Relaxed structures: Cu2CdGeS2Te2

In Cu2CdGeS2Te2, one S atom in 8 was replaced by O or As. All runs used one cell of 32 atoms, in which the atoms and the lattice relaxed.

Cu2CdGeS2Te2 (Fmm2), relaxed in LC-ωPBE+SOC:
{"group": "Fmm2", "cell": {"a": 8.097, "b": 8.238, "c": 11.116}, "sites": [["Cd", "4a", 0, 0, 0.7925], ["Cu", "8b", 0.25, 0.25, 0.4999], ["Ge", "4a", 0, 0, 0.2826], ["S", "8d", 0.2204, 0, 0.4043], ["Te", "8c", 0, 0.2379, 0.1404]]}

O substituting for S in Cu2CdGeS2Te2 (Fmm2), 1 in 8, relaxed in r2SCAN (doubtful: the result may have an error that comes from the set-up or the analysis):
32
Lattice="-0.0401 -8.3323 0.0484 -8.2314 -4.2389 5.5752 -8.192 4.159 -5.5761" pbc="T T T"
Te -8.257 2.131 -4.035
Te -8.193 -2.095 -3.892
Ge -8.256 -4.191 -2.396
Ge -12.331 -0.027 -2.42
Cd -12.358 -4.171 -2.265
Cd -4.077 -4.097 -2.331
Ge -4.216 0.144 -2.342
Cd -7.799 0.079 -2.12
O -5.681 0.277 -1.351
S -6.381 -4.389 -1.088
S -10.475 0.003 -1.098
S -14.62 -4.23 -0.981
S -10.071 -4.203 -0.994
S -1.832 -4.156 -1.009
S -14.195 -0.031 -1.045
S -2.298 0.042 -1.008
Cu -6.124 -6.456 -0.114
Cu -10.382 -2.076 -0.131
Cu -10.316 -6.288 0.03
Cu -14.453 -2.097 -0.016
Cu -2.098 -2.06 -0.039
Cu -14.423 -6.319 0.066
Cu -2.026 -6.213 0.071
Cu -6.305 -2.811 0.426
Te -8.179 -6.481 1.457
Te -4.136 -6.191 1.523
Te -12.37 -2.185 1.483
Te -4.153 -2.184 1.503
Te -8.385 -2.081 1.515
Te -12.358 -6.118 1.597
Ge -8.23 -8.41 3.183
Cd -8.278 -4.298 3.231

O substituting for S in Cu2CdGeS2Te2 (Fmm2), 1 in 8, relaxed in PBEsol (doubtful: the result may have an error that comes from the set-up or the analysis):
32
Lattice="-0.0302 -8.2393 0.0466 -8.1471 -4.1813 5.5553 -8.1131 4.1208 -5.5495" pbc="T T T"
Te -8.187 2.096 -4.027
Te -8.096 -2.034 -3.889
Ge -8.161 -4.13 -2.396
Ge -12.206 -0.007 -2.417
Cd -4.025 -4.044 -2.314
Ge -4.166 0.14 -2.332
Cd -12.224 -4.096 -2.245
Cd -7.756 0.097 -2.078
O -5.635 0.244 -1.317
S -6.286 -4.338 -1.071
S -10.338 0.017 -1.073
S -14.446 -4.165 -0.953
S -9.977 -4.147 -0.973
S -1.827 -4.109 -0.982
S -14.064 -0.014 -1.01
S -2.241 0.041 -0.984
Cu -6.051 -6.389 -0.143
Cu -10.304 -2.05 -0.142
Cu -10.189 -6.204 0.034
Cu -14.326 -2.061 -0.02
Cu -2.089 -2.039 -0.039
Cu -14.264 -6.225 0.063
Cu -1.985 -6.144 0.07
Cu -6.265 -2.775 0.437
Te -8.069 -6.38 1.436
Te -4.086 -6.129 1.491
Te -12.264 -2.13 1.469
Te -8.339 -2.064 1.506
Te -4.123 -2.125 1.484
Te -12.216 -6.051 1.571
Ge -8.14 -8.303 3.169
Cd -8.177 -4.242 3.231

O substituting for S in Cu2CdGeS2Te2 (Fmm2), 1 in 8, relaxed in HSE06 (doubtful: the result may have an error that comes from the set-up or the analysis):
32
Lattice="-0.0417 -8.4036 0.0533 -8.2057 -4.2799 5.6326 -8.1639 4.1959 -5.6323" pbc="T T T"
Te -8.229 2.185 -4.06
Te -8.165 -2.166 -3.923
Ge -8.224 -4.232 -2.4
Cd -4.075 -4.135 -2.386
Ge -12.282 -0.041 -2.428
Ge -4.219 0.148 -2.38
Cd -12.315 -4.218 -2.301
Cd -7.767 0.062 -2.273
O -5.698 0.295 -1.426
S -6.367 -4.414 -1.096
S -14.136 -0.04 -1.085
S -10.441 -0.002 -1.12
S -14.585 -4.269 -1.005
S -10.023 -4.239 -1.011
S -1.826 -4.179 -1.037
S -2.343 0.05 -1.038
Cu -6.082 -6.513 -0.095
Cu -10.324 -2.086 -0.123
Cu -10.271 -6.348 0.048
Cu -14.39 -2.116 -0.009
Cu -2.106 -2.067 -0.037
Cu -14.36 -6.383 0.061
Cu -2.029 -6.253 0.067
Cu -6.285 -2.839 0.46
Te -8.148 -6.546 1.529
Te -12.316 -2.223 1.525
Te -12.318 -6.16 1.647
Te -4.114 -6.24 1.588
Te -4.128 -2.236 1.577
Te -8.359 -2.083 1.589
Ge -8.209 -8.477 3.229
Cd -8.279 -4.331 3.253

O substituting for S in Cu2CdGeS2Te2 (Fmm2), 1 in 8, relaxed in LC-ωPBE+SOC (doubtful: the result may have an error that comes from the set-up or the analysis):
32
Lattice="-0.0361 -8.2724 0.0436 -8.078 -4.2024 5.5351 -8.0451 4.1293 -5.5398" pbc="T T T"
Te -8.1 2.137 -3.979
Te -8.043 -2.128 -3.855
Ge -8.101 -4.168 -2.384
Ge -12.091 -0.03 -2.407
Cd -12.122 -4.143 -2.262
Cd -4.013 -4.076 -2.34
Ge -4.149 0.134 -2.35
Cd -7.68 0.053 -2.198
O -5.618 0.26 -1.395
S -6.278 -4.342 -1.106
S -13.911 -0.028 -1.092
S -10.284 0.001 -1.119
S -14.369 -4.194 -1.022
S -9.866 -4.167 -1.021
S -1.793 -4.116 -1.044
S -2.309 0.048 -1.039
Cu -6.003 -6.42 -0.091
Cu -10.16 -2.052 -0.104
Cu -14.144 -6.271 0.047
Cu -10.118 -6.239 0.036
Cu -14.171 -2.077 -0.022
Cu -2.061 -2.039 -0.026
Cu -1.991 -6.157 0.063
Cu -6.176 -2.765 0.417
Te -8.031 -6.419 1.511
Te -12.133 -2.18 1.508
Te -12.133 -6.062 1.619
Te -4.052 -6.134 1.563
Te -4.063 -2.184 1.554
Te -8.213 -2.034 1.564
Ge -8.082 -8.328 3.155
Cd -8.146 -4.244 3.209

As substituting for S in Cu2CdGeS2Te2 (Fmm2), 1 in 8, relaxed in r2SCAN:
32
Lattice="0 -8.2938 0 -8.1897 -4.1469 5.6916 -8.1815 4.1469 -5.6797" pbc="T T T"
Te -8.207 -2.149 -4.162
Te -8.207 2.149 -4.162
Ge -8.186 -4.147 -2.508
Cd -12.281 -4.147 -2.372
Cd -4.094 -4.147 -2.431
Ge -12.226 0 -2.421
Ge -4.148 0 -2.443
Cd -8.102 0 -2.34
S -9.998 -4.147 -1.077
S -6.352 -4.147 -1.095
S -1.842 -4.147 -1.067
S -2.262 0 -1.074
S -14.545 -4.147 -1.049
S -14.07 0 -1.027
S -10.391 0 -1.048
As -5.962 0 -0.876
Cu -14.323 -6.217 0.014
Cu -10.211 -6.214 -0.021
Cu -2.075 -6.229 -0.032
Cu -6.168 -6.126 0.048
Cu -6.168 -2.168 0.048
Cu -14.323 -2.076 0.014
Cu -10.211 -2.079 -0.021
Cu -2.075 -2.065 -0.032
Te -12.253 -6.11 1.53
Te -12.253 -2.184 1.53
Te -8.207 -6.274 1.605
Te -4.105 -6.112 1.562
Te -4.105 -2.182 1.562
Te -8.207 -2.02 1.605
Ge -8.193 -8.294 3.229
Cd -8.176 -4.147 3.42

As substituting for S in Cu2CdGeS2Te2 (Fmm2), 1 in 8, relaxed in PBEsol:
32
Lattice="0 -8.2015 0 -8.1025 -4.1008 5.6704 -8.0978 4.1008 -5.6635" pbc="T T T"
Te -8.126 -2.106 -4.164
Te -8.126 2.106 -4.164
Ge -8.1 -4.101 -2.506
Cd -12.149 -4.101 -2.362
Cd -4.04 -4.101 -2.42
Ge -12.093 0 -2.419
Ge -4.104 0 -2.435
Cd -8.016 0 -2.331
S -9.914 -4.101 -1.055
S -6.257 -4.101 -1.085
S -2.216 0 -1.055
S -14.365 -4.101 -1.028
S -1.842 -4.101 -1.042
S -13.941 0 -1.006
S -10.255 0 -1.028
As -5.908 0 -0.844
Cu -2.058 -6.157 -0.041
Cu -14.176 -6.147 0.001
Cu -10.11 -6.144 -0.037
Cu -6.115 -6.038 0.048
Cu -6.115 -2.164 0.048
Cu -14.176 -2.054 0.001
Cu -10.11 -2.058 -0.037
Cu -2.058 -2.044 -0.041
Te -12.127 -6.055 1.51
Te -4.067 -6.061 1.54
Te -12.127 -2.147 1.51
Te -4.067 -2.14 1.54
Te -8.131 -6.188 1.581
Te -8.131 -2.013 1.581
Ge -8.101 -8.202 3.218
Cd -8.079 -4.101 3.407

As substituting for S in Cu2CdGeS2Te2 (Fmm2), 1 in 8, relaxed in HSE06:
32
Lattice="0 -8.3579 0 -8.1627 -4.1789 5.7325 -8.1558 4.1789 -5.7224" pbc="T T T"
Te -8.18 -2.172 -4.152
Te -8.18 2.172 -4.152
Ge -8.167 -4.179 -2.536
Cd -4.073 -4.179 -2.485
Cd -12.248 -4.179 -2.43
Ge -12.193 0 -2.442
Ge -4.127 0 -2.449
Cd -8.055 0 -2.349
S -14.505 -4.179 -1.083
S -9.962 -4.179 -1.119
S -6.346 -4.179 -1.148
S -1.824 -4.179 -1.1
S -14.018 0 -1.06
S -10.378 0 -1.081
S -2.25 0 -1.101
As -5.923 0 -0.865
Cu -14.275 -6.266 0.02
Cu -10.183 -6.262 -0.032
Cu -2.061 -6.282 -0.029
Cu -6.162 -6.152 0.049
Cu -6.162 -2.206 0.049
Cu -14.275 -2.091 0.02
Cu -10.183 -2.095 -0.032
Cu -2.061 -2.076 -0.029
Te -8.187 -6.341 1.646
Te -12.21 -6.137 1.575
Te -4.096 -6.142 1.598
Te -12.21 -2.221 1.575
Te -4.096 -2.216 1.598
Te -8.187 -2.016 1.646
Ge -8.164 -8.358 3.256
Cd -8.147 -4.179 3.416
